Relaxed structures: MoSi2

The crystal structure of MoSi2 was changed from P6222 to AlB2 type or MoSi2 type. The composition was held, and the atoms and the lattice relaxed within each structure's symmetry.

MoSi2 (I4/mmm), relaxed in PBE (VASP):
{"group": "I4/mmm", "cell": {"a": 3.217, "c": 7.874}, "sites": [["Mo", "2a", 0, 0, 0], ["Si", "4e", 0, 0, 0.3351]]}
